Relaxed structures: AgTaCl6

Hydrostatic pressure was applied to AgTaCl6. The atoms and the lattice relaxed at each pressure.

AgTaCl6 (R-3), relaxed in LAK (VASP):
{"group": "R-3", "cell": {"a": 6.321, "c": 17.538}, "sites": [["Ag", "3a", 0, 0, 0], ["Cl", "18f", 0.0144, 0.372, 0.089], ["Ta", "3b", 0, 0, 0.5]]}

AgTaCl6 (R-3), relaxed in HISS (our DFT code):
{"group": "R-3", "cell": {"a": 6.452, "c": 17.535}, "sites": [["Ag", "3a", 0, 0, 0], ["Cl", "18f", 0.0049, 0.2999, 0.4231], ["Ta", "3b", 0, 0, 0.5]]}

AgTaCl6 (R-3), relaxed in rev-vdW-DF2 (CP2K):
{"group": "R-3", "cell": {"a": 6.24, "c": 17.234}, "sites": [["Ag", "3a", 0, 0, 0], ["Cl", "18f", 0.0105, 0.3693, 0.0882], ["Ta", "3b", 0, 0, 0.5]]}

AgTaCl6 (R-3), at 0.5 GPa, relaxed in HSE06 (our DFT code):
{"group": "R-3", "cell": {"a": 6.396, "c": 17.499}, "sites": [["Ag", "3a", 0, 0, 0], ["Cl", "18f", 0.0105, 0.3062, 0.4228], ["Ta", "3b", 0, 0, 0.5]]}

AgTaCl6 (R-3), at 0.5 GPa, relaxed in PBEsol (our DFT code):
{"group": "R-3", "cell": {"a": 6.188, "c": 17.031}, "sites": [["Ag", "3a", 0, 0, 0], ["Cl", "18f", 0.0146, 0.651, 0.0875], ["Ta", "3b", 0, 0, 0.5]]}

AgTaCl6 (R-3), at 0.5 GPa, relaxed in r2SCAN (our DFT code):
{"group": "R-3", "cell": {"a": 6.266, "c": 17.319}, "sites": [["Ag", "3a", 0, 0, 0], ["Cl", "18f", 0.0159, 0.7, 0.4218], ["Ta", "3b", 0, 0, 0.5]]}

AgTaCl6 (R-3), at 0.5 GPa, relaxed in LAK (VASP):
{"group": "R-3", "cell": {"a": 6.282, "c": 17.436}, "sites": [["Ag", "3a", 0, 0, 0], ["Cl", "18f", 0.0114, 0.3718, 0.0887], ["Ta", "3b", 0, 0, 0.5]]}

AgTaCl6 (R-3), at 0.5 GPa, relaxed in HISS (our DFT code):
{"group": "R-3", "cell": {"a": 6.351, "c": 17.431}, "sites": [["Ag", "3a", 0, 0, 0], ["Cl", "18f", 0.0131, 0.7047, 0.4228], ["Ta", "3b", 0, 0, 0.5]]}

AgTaCl6 (R-3), at 0.5 GPa, relaxed in rev-vdW-DF2 (CP2K):
{"group": "R-3", "cell": {"a": 6.201, "c": 17.129}, "sites": [["Ag", "3a", 0, 0, 0], ["Cl", "18f", 0.0075, 0.6387, 0.0879], ["Ta", "3b", 0, 0, 0.5]]}

AgTaCl6 (R-3), at 1 GPa, relaxed in HSE06 (our DFT code):
{"group": "R-3", "cell": {"a": 6.322, "c": 17.395}, "sites": [["Ag", "3a", 0, 0, 0], ["Cl", "18f", 0.0158, 0.7038, 0.4224], ["Ta", "3b", 0, 0, 0.5]]}

AgTaCl6 (R-3), at 1 GPa, relaxed in PBEsol (our DFT code):
{"group": "R-3", "cell": {"a": 6.139, "c": 16.949}, "sites": [["Ag", "3a", 0, 0, 0], ["Cl", "18f", 0.0105, 0.6472, 0.0872], ["Ta", "3b", 0, 0, 0.5]]}

AgTaCl6 (R-3), at 1 GPa, relaxed in r2SCAN (our DFT code):
{"group": "R-3", "cell": {"a": 6.22, "c": 17.227}, "sites": [["Ag", "3a", 0, 0, 0], ["Cl", "18f", 0.0138, 0.3665, 0.0882], ["Ta", "3b", 0, 0, 0.5]]}

AgTaCl6 (R-3), at 1 GPa, relaxed in LAK (VASP):
{"group": "R-3", "cell": {"a": 6.247, "c": 17.353}, "sites": [["Ag", "3a", 0, 0, 0], ["Cl", "18f", 0.009, 0.6377, 0.0885], ["Ta", "3b", 0, 0, 0.5]]}

AgTaCl6 (R-3), at 1 GPa, relaxed in HISS (our DFT code):
{"group": "R-3", "cell": {"a": 6.282, "c": 17.331}, "sites": [["Ag", "3a", 0, 0, 0], ["Cl", "18f", 0.0182, 0.3138, 0.4225], ["Ta", "3b", 0, 0, 0.5]]}

AgTaCl6 (R-3), at 1 GPa, relaxed in rev-vdW-DF2 (CP2K):
{"group": "R-3", "cell": {"a": 6.166, "c": 17.048}, "sites": [["Ag", "3a", 0, 0, 0], ["Cl", "18f", 0.0052, 0.6369, 0.0877], ["Ta", "3b", 0, 0, 0.5]]}

AgTaCl6 (R-3), at 1.5 GPa, relaxed in HSE06 (our DFT code):
{"group": "R-3", "cell": {"a": 6.268, "c": 17.301}, "sites": [["Ag", "3a", 0, 0, 0], ["Cl", "18f", 0.0171, 0.3701, 0.0888], ["Ta", "3b", 0, 0, 0.5]]}

AgTaCl6 (R-3), at 1.5 GPa, relaxed in PBEsol (our DFT code):
{"group": "R-3", "cell": {"a": 6.099, "c": 16.873}, "sites": [["Ag", "3a", 0, 0, 0], ["Cl", "18f", 0.0073, 0.6442, 0.087], ["Ta", "3b", 0, 0, 0.5]]}

AgTaCl6 (R-3), at 1.5 GPa, relaxed in r2SCAN (our DFT code):
{"group": "R-3", "cell": {"a": 6.181, "c": 17.148}, "sites": [["Ag", "3a", 0, 0, 0], ["Cl", "18f", 0.0108, 0.3661, 0.0879], ["Ta", "3b", 0, 0, 0.5]]}

AgTaCl6 (R-3), at 1.5 GPa, relaxed in LAK (VASP):
{"group": "R-3", "cell": {"a": 6.217, "c": 17.272}, "sites": [["Ag", "3a", 0, 0, 0], ["Cl", "18f", 0.0069, 0.6359, 0.0883], ["Ta", "3b", 0, 0, 0.5]]}

AgTaCl6 (R-3), at 1.5 GPa, relaxed in HISS (our DFT code):
{"group": "R-3", "cell": {"a": 6.229, "c": 17.237}, "sites": [["Ag", "3a", 0, 0, 0], ["Cl", "18f", 0.0153, 0.6445, 0.0888], ["Ta", "3b", 0, 0, 0.5]]}

AgTaCl6 (R-3), at 1.5 GPa, relaxed in rev-vdW-DF2 (CP2K):
{"group": "R-3", "cell": {"a": 6.136, "c": 16.969}, "sites": [["Ag", "3a", 0, 0, 0], ["Cl", "18f", 0.0032, 0.6354, 0.0875], ["Ta", "3b", 0, 0, 0.5]]}
